Relaxed structures: NiTe

A uniaxial stress strained NiTe along [1-100]. Positive strain is tensile. The atoms and the rest of the lattice relaxed, so that the only stress is the imposed one.

NiTe (R-3m), relaxed in r2SCAN+D3(BJ) (our DFT code):
{"group": "R-3m", "cell": {"a": 3.815, "c": 19.86}, "sites": [["Ni", "6c", 0, 0, 0.1315], ["Te", "6c", 0, 0, 0.2581]]}

NiTe (R-3m), relaxed in rVV10 (our DFT code):
{"group": "R-3m", "cell": {"a": 3.902, "c": 20.219}, "sites": [["Ni", "6c", 0, 0, 0.1315], ["Te", "6c", 0, 0, 0.2582]]}

NiTe (R-3m), relaxed in HSE06+D3(BJ) (our DFT code):
{"group": "R-3m", "cell": {"a": 3.721, "c": 19.148}, "sites": [["Ni", "6c", 0, 0, 0.1301], ["Te", "6c", 0, 0, 0.2623]]}

NiTe (R-3m), -2% uniaxial strain along [1-100], relaxed in r2SCAN+D3(BJ) (our DFT code):
{"group": "C2/m", "cell": {"a": 6.475, "b": 3.843, "c": 6.979, "beta": 107.67}, "sites": [["Ni", "4i", 0.1344, 0, 0.3954], ["Te", "4i", 0.2414, 0.5, 0.2251]]}

NiTe (R-3m), -2% uniaxial strain along [1-100], relaxed in rVV10 (our DFT code):
{"group": "C2/m", "cell": {"a": 6.623, "b": 3.93, "c": 7.112, "beta": 107.76}, "sites": [["Ni", "4i", 0.1344, 0, 0.3955], ["Te", "4i", 0.2412, 0.5, 0.2248]]}

NiTe (R-3m), -2% uniaxial strain along [1-100], relaxed in HSE06+D3(BJ) (our DFT code):
{"group": "C2/m", "cell": {"a": 6.316, "b": 3.768, "c": 6.737, "beta": 108.19}, "sites": [["Ni", "4i", 0.1337, 0, 0.3908], ["Te", "4i", 0.2361, 0.5, 0.2126]]}

NiTe (R-3m), -1% uniaxial strain along [1-100], relaxed in r2SCAN+D3(BJ) (our DFT code):
{"group": "C2/m", "cell": {"a": 6.541, "b": 3.829, "c": 6.979, "beta": 108.06}, "sites": [["Ni", "4i", 0.1329, 0, 0.3949], ["Te", "4i", 0.2416, 0.5, 0.2254]]}

NiTe (R-3m), -1% uniaxial strain along [1-100], relaxed in rVV10 (our DFT code):
{"group": "C2/m", "cell": {"a": 6.691, "b": 3.916, "c": 7.109, "beta": 108.13}, "sites": [["Ni", "4i", 0.1329, 0, 0.395], ["Te", "4i", 0.2415, 0.5, 0.2251]]}

NiTe (R-3m), -1% uniaxial strain along [1-100], relaxed in HSE06+D3(BJ) (our DFT code):
{"group": "C2/m", "cell": {"a": 6.38, "b": 3.747, "c": 6.737, "beta": 108.47}, "sites": [["Ni", "4i", 0.132, 0, 0.3907], ["Te", "4i", 0.2367, 0.5, 0.2129]]}

NiTe (R-3m), +1% uniaxial strain along [1-100], relaxed in r2SCAN+D3(BJ) (our DFT code):
{"group": "C2/m", "cell": {"a": 6.673, "b": 3.802, "c": 6.971, "beta": 108.76}, "sites": [["Ni", "4i", 0.13, 0, 0.3937], ["Te", "4i", 0.2421, 0.5, 0.2259]]}

NiTe (R-3m), +1% uniaxial strain along [1-100], relaxed in rVV10 (our DFT code):
{"group": "C2/m", "cell": {"a": 6.826, "b": 3.889, "c": 7.103, "beta": 108.85}, "sites": [["Ni", "4i", 0.13, 0, 0.3937], ["Te", "4i", 0.242, 0.5, 0.2257]]}

NiTe (R-3m), +1% uniaxial strain along [1-100], relaxed in HSE06+D3(BJ) (our DFT code):
{"group": "C2/m", "cell": {"a": 6.509, "b": 3.696, "c": 6.727, "beta": 108.75}, "sites": [["Ni", "4i", 0.1285, 0, 0.3902], ["Te", "4i", 0.2389, 0.5, 0.2133]]}

NiTe (R-3m), +2% uniaxial strain along [1-100], relaxed in r2SCAN+D3(BJ) (our DFT code) (doubtful):
{"group": "C2/m", "cell": {"a": 6.739, "b": 3.789, "c": 6.965, "beta": 109.1}, "sites": [["Ni", "4i", 0.1286, 0, 0.393], ["Te", "4i", 0.2425, 0.5, 0.2262]]}

NiTe (R-3m), +2% uniaxial strain along [1-100], relaxed in rVV10 (our DFT code):
{"group": "C2/m", "cell": {"a": 6.893, "b": 3.877, "c": 7.095, "beta": 109.17}, "sites": [["Ni", "4i", 0.1287, 0, 0.393], ["Te", "4i", 0.2424, 0.5, 0.226]]}

NiTe (R-3m), +2% uniaxial strain along [1-100], relaxed in HSE06+D3(BJ) (our DFT code):
{"group": "C2/m", "cell": {"a": 6.573, "b": 3.675, "c": 6.714, "beta": 108.91}, "sites": [["Ni", "4i", 0.1269, 0, 0.3897], ["Te", "4i", 0.2398, 0.5, 0.2135]]}

NiTe (R-3m), +2% uniaxial strain along [1-100], relaxed in LDA (SIESTA):
{"group": "C2/m", "cell": {"a": 6.619, "b": 3.714, "c": 6.903, "beta": 108.96}, "sites": [["Ni", "4i", 0.1295, 0, 0.397], ["Te", "4i", 0.2392, 0.5, 0.2169]]}

NiTe (R-3m), +2% uniaxial strain along [1-100], other dimensions held, relaxed in r2SCAN+D3(BJ) (our DFT code):
{"group": "C2/m", "cell": {"a": 6.74, "b": 3.815, "c": 6.989, "beta": 108.75}, "sites": [["Ni", "4i", 0.1296, 0, 0.3933], ["Te", "4i", 0.2438, 0.5, 0.2282]]}

NiTe (R-3m), +2% uniaxial strain along [1-100], other dimensions held, relaxed in rVV10 (our DFT code):
{"group": "C2/m", "cell": {"a": 6.894, "b": 3.902, "c": 7.12, "beta": 108.83}, "sites": [["Ni", "4i", 0.1296, 0, 0.3932], ["Te", "4i", 0.2437, 0.5, 0.2278]]}

NiTe (R-3m), +2% uniaxial strain along [1-100], other dimensions held, relaxed in HSE06+D3(BJ) (our DFT code):
{"group": "C2/m", "cell": {"a": 6.573, "b": 3.721, "c": 6.745, "beta": 108.96}, "sites": [["Ni", "4i", 0.1279, 0, 0.3896], ["Te", "4i", 0.2396, 0.5, 0.2159]]}
